Relaxed structures: Pd3Fe

In Pd3Fe, every Fe atom was replaced by Mn or Pt. Each began in the structure of Pd3Fe, and the atoms and the lattice relaxed within its symmetry.

Pd3Pt (Pm-3m), held on the lattice of Pd3Fe, relaxed in PBE (VASP):
{"group": "Pm-3m", "cell": {"a": 3.888}, "sites": [["Pd", "3c", 0, 0.5, 0.5], ["Pt", "1a", 0, 0, 0]]}
